Crystal record: Sc5Co4Cu (P4/mmm)

The starting structure is a calculated one from the Open Quantum Materials Database.

Structure relaxed by r2SCAN in our DFT code. Also run on that structure: the hybrid HSE06 (our DFT code). Relaxed separately: PBEsol (our DFT code) and the machine-learned potential SevenNet-l3i5.

Computing times, on virtual CPUs of a shared AMD EPYC server
Method | k-points | One run
r2SCAN (our DFT code) | 11×11×2 | 75 s on 1 CPU
r2SCAN (VASP) | 11×11×2 | not given
PBEsol (our DFT code) | 11×11×2 | 45 s on 1 CPU
r2SCAN+rVV10 (our DFT code) | 11×11×2 | 41 s on 1 CPU
HSE06 (our DFT code) | 10×10×2 | 44 s on 6 CPUs
HSE12s (our DFT code) | 10×10×2 | 51 s on 6 CPUs
SevenNet-l3i5 | n/a | under 1 s on 1 CPU
One run is the wall time to compute the 10-atom cell from scratch, at fixed geometry with those k-points, plus any analysis of its bands, orbitals and charges, which differs between methods.

The properties listed below are for a state with no moment on Co. Bulk Sc5Co4Cu was computed without spin, since parallel spins gain little or nothing in it. At its relaxed geometry under PBEsol, an antiparallel start keeps its moments and ends about 5 meV per magnetic atom lower, which may be the k-mesh's error, so whether it is magnetic is left open. HSE06 tends to make a metal's bands too wide and its moments too large, so a GGA is often nearer to measurement. The density of states is a broadened average over interpolated bands, and can be 20% or more from the value at the Fermi level itself.

Property | Method and value
Formation energy (eV/atom) | r2SCAN gives −0.264, PBEsol gives −0.347, SevenNet-l3i5 gives −0.390
Volume per atom (Å³) | r2SCAN gives 15.31, PBEsol gives 14.91, SevenNet-l3i5 gives 15.67
Bulk modulus (GPa) | PBEsol gives 122, SevenNet-l3i5 gives 114
Density of states at E_F (states/eV per atom) | r2SCAN gives 0.44, HSE06 gives 0.27, PBEsol gives 0.52
Shear modulus (GPa) | PBEsol gives 55, SevenNet-l3i5 gives 29
Debye temperature from elasticity (K) | PBEsol gives 414, SevenNet-l3i5 gives 308
Highest phonon at Γ (cm⁻¹) | PBEsol gives 316, SevenNet-l3i5 gives 291

It has no band gap in r2SCAN, and the states at the Fermi level are mainly Co d and Sc d. It has none in HSE06 or HSE12s either.

At 0 K, PBEsol finds no imaginary vibration at the zone centre.

The crystal is tetragonal (P4/mmm). Its primitive cell in POSCAR format:
Sc5Co4Cu
1.0
3.0859 0 0
0 3.0859 0
0 0 16.0728
Sc Co Cu
5 4 1
Direct
0 0 0
0 0 0.1943
0 0 0.8057
0 0 0.3895
0 0 0.6105
0.5 0.5 0.0972
0.5 0.5 0.9028
0.5 0.5 0.2932
0.5 0.5 0.7068
0.5 0.5 0.5